Relaxed structures: NbWTe4

A uniaxial stress strained NbWTe4 along [11-20]. Positive strain is tensile. The atoms and the rest of the lattice relaxed, so that the only stress is the imposed one.

NbWTe4 (P-6m2), -1% uniaxial strain along [11-20], relaxed in rev-vdW-DF2 (VASP):
{"group": "Amm2", "cell": {"a": 13.936, "b": 3.564, "c": 6.253}, "sites": [["Nb", "2b", 0.5, 0, 0.6665], ["Te", "4c", 0.1293, 0, 0.6679], ["Te", "4c", 0.3657, 0, 0.9987], ["W", "2a", 0, 0, 0.0002]]}

NbWTe4 (P-6m2), -2% uniaxial strain along [11-20], relaxed in rev-vdW-DF2 (VASP):
{"group": "Amm2", "cell": {"a": 13.986, "b": 3.528, "c": 6.271}, "sites": [["Nb", "2b", 0.5, 0, 0.6671], ["Te", "4c", 0.1292, 0, 0.6684], ["Te", "4c", 0.3656, 0, 0.9981], ["W", "2a", 0, 0, 0.9998]]}

NbWTe4 (P-6m2), -3% uniaxial strain along [11-20], relaxed in rev-vdW-DF2 (VASP):
{"group": "Amm2", "cell": {"a": 14.041, "b": 3.492, "c": 6.287}, "sites": [["Nb", "2b", 0.5, 0, 0.6668], ["Te", "4c", 0.1291, 0, 0.6701], ["Te", "4c", 0.3655, 0, 0.9964], ["W", "2a", 0, 0, 0.0003]]}

NbWTe4 (P-6m2), -3% uniaxial strain along [11-20], other dimensions held, relaxed in rev-vdW-DF2 (VASP):
{"group": "Amm2", "cell": {"a": 13.883, "b": 3.492, "c": 6.235}, "sites": [["Nb", "2b", 0.5, 0, 0.6668], ["Te", "4c", 0.1308, 0, 0.6694], ["Te", "4c", 0.364, 0, 0.9971], ["W", "2a", 0, 0, 0.0002]]}
